Relaxed structures: CeAl2Ge2

Films of CeAl2Ge2 with (11-20) faces were cut to different thicknesses. Each has the bulk's composition, and bare surfaces. The in-plane lattice was held at the bulk's, and all atoms relaxed.

The (11-20) surface of CeAl2Ge2 (P-3m1), 6.4 Å film, spin-polarized, relaxed in PBEsol:
15
Lattice="6.7771 0 0 0 7.344 0 0 0 17.24" pbc="T T F"
Ge 1.758 1.313 6.349
Ge 5.019 6.031 6.349
Ce 0 3.672 6.573
Al 4.271 1.099 6.682
Al 2.506 6.245 6.682
Ce 0 0 8.62
Al 2.356 2.347 8.62
Ge 5.039 2.502 8.62
Ge 1.738 4.842 8.62
Al 4.421 4.997 8.62
Al 4.271 1.099 10.558
Al 2.506 6.245 10.558
Ce 0 3.672 10.667
Ge 1.758 1.313 10.891
Ge 5.019 6.031 10.891
